Relaxed structures: MgGeTi2O6

One point defect at a time was put into MgGeTi2O6: O vacancy (3-fold site); Mg vacancy; Ge vacancy. The perfect cell has 40 atoms. Its lattice was held, and the atoms relaxed.

A neutral O vacancy (3-fold site) in MgGeTi2O6 (R3), 40-atom cell, relaxed in PBE:
39
Lattice="5.196 2.9999 -4.8202 -5.196 2.9999 -4.8202 0 5.9998 4.8202" pbc="T T T"
Ti -0.015 5.936 -7.53
O 0.426 4.553 -6.088
O -1.603 6.241 -6.053
O 0.881 7.13 -6.105
Ge 2.754 4.424 -5.184
Ge -2.679 4.656 -5.246
Ge -0.079 8.737 -5.063
Mg 0.108 5.865 -4.55
O -3.329 5.874 -3.729
O 4.179 4.416 -3.575
O -3.512 3.049 -3.463
O 1.729 3.152 -3.493
O -0.767 10.43 -3.516
O -0.944 4.507 -3.434
O 1.856 6.004 -3.448
O 1.715 8.938 -3.41
Ti 0.004 3.072 -2.703
Ti 2.66 7.496 -2.657
Ti -2.779 7.446 -2.649
Ti -2.636 4.426 -2.159
Ti 2.604 4.546 -2.152
Ti 0.091 8.999 -2.178
O -1.492 8.343 -1.568
O 0.619 1.702 -1.26
O 0.966 4.341 -1.256
O -2.399 6.025 -1.325
O -4.039 7.974 -1.311
O -1.498 3.275 -1.221
O 3.254 6.053 -1.225
O 1.166 7.671 -1.212
O 3.613 8.77 -1.193
Ge 0.14 6.069 -0.451
Mg -0.048 3.063 0.323
Mg -2.617 7.478 0.294
Mg 2.64 7.503 0.353
O 1.53 5.938 1.143
O -0.834 4.619 1.416
O -0.789 7.553 1.359
Ti 0.001 6.098 2.629

A neutral Mg vacancy in MgGeTi2O6 (R3), 40-atom cell, relaxed in PBE:
{"group": "R3", "cell": {"a": 10.392, "c": 14.461}, "sites": [["Ge", "3a", 0, 0, 0.3572], ["Ge", "9b", 0.048, 0.5195, 0.3542], ["Mg", "9b", 0.0111, 0.5044, 0.6472], ["O", "9b", 0.0039, 0.3167, 0.574], ["O", "9b", 0.0061, 0.8569, 0.2563], ["O", "9b", 0.0081, 0.8084, 0.5802], ["O", "9b", 0.0399, 0.6817, 0.0892], ["O", "9b", 0.0422, 0.1797, 0.095], ["O", "9b", 0.1643, 0.0009, 0.4149], ["O", "9b", 0.1663, 0.1622, 0.9002], ["O", "9b", 0.1703, 0.0401, 0.75], ["Ti", "3a", 0, 0, 0.1468], ["Ti", "3a", 0, 0, 0.8472], ["Ti", "9b", 0.0059, 0.5126, 0.1476], ["Ti", "9b", 0.0096, 0.5098, 0.8593]]}

A neutral Ge vacancy in MgGeTi2O6 (R3), 40-atom cell, relaxed in PBE:
39
Lattice="5.196 2.9999 -4.8202 -5.196 2.9999 -4.8202 0 5.9998 4.8202" pbc="T T T"
Ti 0.121 5.985 -7.641
O 0.579 4.554 -6.172
O 1.005 7.032 -6.194
O -1.72 5.952 -5.966
Ge 2.58 4.317 -5.224
Ge -2.652 4.493 -5.188
Ge 0.025 9.233 -5.165
Mg -0.006 6.068 -4.544
O -3.391 3.207 -3.735
O -1.037 4.433 -3.664
O -3.306 5.863 -3.675
O 1.735 3.173 -3.627
O -0.71 10.415 -3.648
O 1.633 8.959 -3.493
O 4.273 4.385 -3.388
O 1.802 5.972 -3.419
O -0.946 7.601 -3.357
Ti 0.022 3.12 -2.743
Ti -2.658 7.406 -2.721
Ti 2.532 7.515 -2.654
Ti -2.551 4.508 -2.114
Ti 2.554 4.546 -2.095
Ti -0.019 8.962 -2.103
O -1.404 3.298 -1.323
O 0.971 4.182 -1.343
O -2.168 6.103 -1.3
O -4.205 7.693 -1.26
O 1.057 7.811 -1.25
O 0.883 1.547 -1.187
O 3.122 6.066 -1.2
O 3.537 8.77 -1.24
O -1.78 8.982 -1.136
Mg -0.028 3.152 0.262
Mg -2.385 7.427 0.303
Mg 2.414 7.365 0.324
O -0.911 4.609 1.425
O 1.603 5.851 1.376
O -0.705 7.513 1.477
Ti -0.011 5.965 2.503
